Fe2NiAs (I4/mmm)

The starting structure is a calculated one from the Alexandria database (agm003169681).

r2SCAN: meta-GGA DFT (our DFT code), gave the structure
HSE06: hybrid DFT (our DFT code), at the r2SCAN geometry
PBEsol: plane-wave DFT (our DFT code), relaxed for itself
PET-OMat-S: machine-learned potential, relaxed for itself

Computing times, on virtual CPUs of a shared AMD EPYC server
Method | k-points | One run
r2SCAN (our DFT code) | 14×14×14 | 1.7 min on 1 CPU
r2SCAN (VASP) | 14×14×14 | not given
PBEsol (our DFT code) | 14×14×14 | 79 s on 1 CPU
r2SCAN+SOC (VASP) | 14×14×14 | not given
r2SCAN (our DFT code, second run) | 14×14×14 | 65 s on 1 CPU
TM (VASP) | 14×14×14 | not given
HSE06 (our DFT code) | 13×13×13 | 48 s on 16 CPUs
HSE06 (VASP) | 14×14×14 | not given
PET-OMat-S | n/a | under 1 s on 1 CPU
PBEsol+DMFT (w2dynamics) | 10×10×10 | not given
One run is the wall time to compute the 4-atom cell from scratch, at fixed geometry with those k-points, plus any analysis of its bands, orbitals and charges, which differs between methods. HSE06 (VASP) takes its exact exchange from every second k-point along each axis. DMFT's k-points and times are for primitive cells, which can have fewer atoms, and one run covers its bands and all the iterations of its loop.

r2SCAN tends to overstate a metal's moments. HSE06 tends to make a metal's bands too wide and its moments too large, so a GGA is often nearer to measurement. The density of states is a broadened average over interpolated bands, and can be 20% or more from the value at the Fermi level itself. Bulk Fe2NiAs was computed with parallel spins. At its relaxed geometry under PBEsol, one antiparallel start ends about 20 meV per magnetic atom higher, and no other order was tried. That test may not hold for r2SCAN, which finds much larger moments.

The crystal is tetragonal (I4/mmm). Its primitive cell in extended XYZ format, in Å:
4
Lattice="-1.7647 1.7647 3.9071 1.7647 -1.7647 3.9071 1.7647 1.7647 -3.9071" pbc="T T T"
Fe 0 1.765 1.954
Fe 1.765 0 1.954
Ni 0 0 0
As 0 0 3.907

Property | r2SCAN | HSE06 | PBEsol | PET-OMat-S
Formation energy (eV/atom) | −0.088 | n/a | −0.086 | −0.051
Spin moment per atom (μB) | 1.49 | 1.54 | 1.28 | n/a
Volume per atom (Å³) | 12.17 | n/a | 11.58 | 12.23
Bulk modulus (GPa) | n/a | n/a | 152 | n/a
Density of states at E_F (states/eV per atom) | 0.36 | 0.22 | 0.88 | n/a
Shear modulus (GPa) | n/a | n/a | 49 | n/a

It has no band gap in r2SCAN, and the states at the Fermi level are mainly Fe d and Ni d. It has none in HSE06 either. Dynamical mean-field theory (PBEsol+DMFT in w2dynamics; U = 6.6 eV and J = 0.82 eV on Fe d; U = 8.5 eV and J = 0.93 eV on Ni d; a static U of 2 eV on As p) describes the paramagnet at 600 K. Such results depend on U and J, and some true Mott insulators stay metals. The paramagnet is a bad metal, in which d electrons of Fe scatter too strongly to form quasiparticles, so it has no mass enhancement. It has unscreened d moments of up to 2.0 μB.

At 0 K, PBEsol finds no imaginary vibration at the zone centre, though PET-OMat-S finds almost no stiffness against one strain.